Relaxed structures: FeNiAs4

In FeNiAs4, one As atom in 16 (4-fold site) was replaced by Si, P or Ge. All runs used one cell of 24 atoms, in which the atoms and the lattice relaxed.

Si substituting for As (4-fold site) in FeNiAs4 (R-3m), 1 in 16, relaxed in PBEsol (VASP):
{"group": "R3m", "cell": {"a": 8.157, "c": 19.276}, "sites": [["As", "3a", 0, 0, 0.1288], ["As", "3a", 0, 0, 0.6242], ["As", "3a", 0, 0, 0.8725], ["As", "9b", 0.0032, 0.5016, 0.1268], ["As", "9b", 0.167, 0.3341, 0.7086], ["As", "9b", 0.1674, 0.3348, 0.2046], ["As", "9b", 0.1711, 0.3422, 0.9594], ["Fe", "3a", 0, 0, 0.4961], ["Fe", "9b", 0.1684, 0.3367, 0.8338], ["Ni", "3a", 0, 0, 0.0018], ["Ni", "9b", 0.007, 0.5035, 0.0005], ["Si", "3a", 0, 0, 0.3753]]}

P substituting for As (4-fold site) in FeNiAs4 (R-3m), 1 in 16, relaxed in PBEsol (VASP):
{"group": "R3m", "cell": {"a": 8.164, "c": 19.284}, "sites": [["As", "3a", 0, 0, 0.1284], ["As", "3a", 0, 0, 0.624], ["As", "3a", 0, 0, 0.8723], ["As", "9b", 0.0001, 0.5, 0.3752], ["As", "9b", 0.0006, 0.5003, 0.1275], ["As", "9b", 0.1669, 0.3338, 0.205], ["As", "9b", 0.1681, 0.3361, 0.9586], ["Fe", "3a", 0, 0, 0.4952], ["Fe", "9b", 0.1673, 0.3346, 0.8337], ["Ni", "3a", 0, 0, 0.0006], ["Ni", "9b", 0.0102, 0.5051, 0.0009], ["P", "3a", 0, 0, 0.3767]]}

Ge substituting for As (4-fold site) in FeNiAs4 (R-3m), 1 in 16, relaxed in PBEsol (VASP):
{"group": "R3m", "cell": {"a": 8.173, "c": 19.353}, "sites": [["As", "3a", 0, 0, 0.1285], ["As", "3a", 0, 0, 0.6242], ["As", "3a", 0, 0, 0.8724], ["As", "9b", 0.0011, 0.5006, 0.1275], ["As", "9b", 0.167, 0.334, 0.7088], ["As", "9b", 0.1671, 0.3342, 0.2048], ["As", "9b", 0.1692, 0.3385, 0.9586], ["Fe", "3a", 0, 0, 0.4995], ["Fe", "9b", 0.1679, 0.3359, 0.8336], ["Ge", "3a", 0, 0, 0.375], ["Ni", "3a", 0, 0, 0.0009], ["Ni", "9b", 0.1671, 0.3343, 0.3331]]}
